Relaxed structures: Sr2RuZnO6

One point defect at a time was put into Sr2RuZnO6: O vacancy (6-fold site); Zn vacancy. The perfect cell has 40 atoms. Its lattice was held, and the atoms relaxed.

A neutral O vacancy (6-fold site) in Sr2RuZnO6 (I4/m), 40-atom cell, spin-polarized, relaxed in r2SCAN:
{"group": "I4", "cell": {"a": 7.808, "c": 16.027}, "sites": [["O", "2a", 0, 0, 0.1281], ["O", "2a", 0, 0, 0.3703], ["O", "2a", 0, 0, 0.6279], ["O", "4b", 0, 0.5, 0.1213], ["O", "4b", 0, 0.5, 0.3788], ["O", "8c", 0.0335, 0.2561, 0.5022], ["O", "8c", 0.0341, 0.7555, 0.2482], ["O", "8c", 0.0344, 0.252, 0.9938], ["O", "8c", 0.0363, 0.7684, 0.7636], ["Ru", "2a", 0, 0, 0.2488], ["Ru", "2a", 0, 0, 0.7389], ["Ru", "4b", 0, 0.5, 0.498], ["Sr", "8c", 0.2363, 0.758, 0.3766], ["Sr", "8c", 0.2393, 0.2435, 0.1205], ["Zn", "2a", 0, 0, 0.0048], ["Zn", "2a", 0, 0, 0.4959], ["Zn", "4b", 0, 0.5, 0.2496]]}

A neutral O vacancy (6-fold site) in Sr2RuZnO6 (I4/m), 40-atom cell, spin-polarized, relaxed in PBEsol:
{"group": "I4", "cell": {"a": 7.767, "c": 15.979}, "sites": [["O", "2a", 0, 0, 0.1282], ["O", "2a", 0, 0, 0.3705], ["O", "2a", 0, 0, 0.6279], ["O", "4b", 0, 0.5, 0.1207], ["O", "4b", 0, 0.5, 0.379], ["O", "8c", 0.0397, 0.7566, 0.2482], ["O", "8c", 0.04, 0.2564, 0.5021], ["O", "8c", 0.0416, 0.2523, 0.9938], ["O", "8c", 0.0426, 0.7653, 0.7623], ["Ru", "2a", 0, 0, 0.2486], ["Ru", "2a", 0, 0, 0.7408], ["Ru", "4b", 0, 0.5, 0.4981], ["Sr", "8c", 0.2364, 0.7581, 0.3763], ["Sr", "8c", 0.2405, 0.2468, 0.1217], ["Zn", "2a", 0, 0, 0.0049], ["Zn", "2a", 0, 0, 0.497], ["Zn", "4b", 0, 0.5, 0.2494]]}

A neutral Zn vacancy in Sr2RuZnO6 (I4/m), 40-atom cell, spin-polarized, relaxed in r2SCAN:
{"group": "I4/m", "cell": {"a": 7.808, "c": 16.027}, "sites": [["O", "4e", 0, 0, 0.1367], ["O", "4e", 0, 0, 0.3716], ["O", "8g", 0, 0.5, 0.1208], ["O", "8h", 0.0426, 0.2707, 0], ["O", "8h", 0.0468, 0.259, 0.5], ["O", "16i", 0.0435, 0.759, 0.2526], ["Ru", "4c", 0, 0.5, 0], ["Ru", "4e", 0, 0, 0.2517], ["Sr", "16i", 0.2445, 0.7526, 0.1244], ["Zn", "2b", 0, 0, 0.5], ["Zn", "4d", 0, 0.5, 0.25]]}

A neutral Zn vacancy in Sr2RuZnO6 (I4/m), 40-atom cell, spin-polarized, relaxed in PBEsol:
{"group": "I4/m", "cell": {"a": 7.767, "c": 15.979}, "sites": [["O", "4e", 0, 0, 0.1366], ["O", "4e", 0, 0, 0.3719], ["O", "8g", 0, 0.5, 0.1209], ["O", "8h", 0.0439, 0.2684, 0], ["O", "8h", 0.0487, 0.2586, 0.5], ["O", "16i", 0.0491, 0.7593, 0.2529], ["Ru", "4c", 0, 0.5, 0], ["Ru", "4e", 0, 0, 0.2523], ["Sr", "16i", 0.243, 0.7539, 0.1233], ["Zn", "2b", 0, 0, 0.5], ["Zn", "4d", 0, 0.5, 0.25]]}
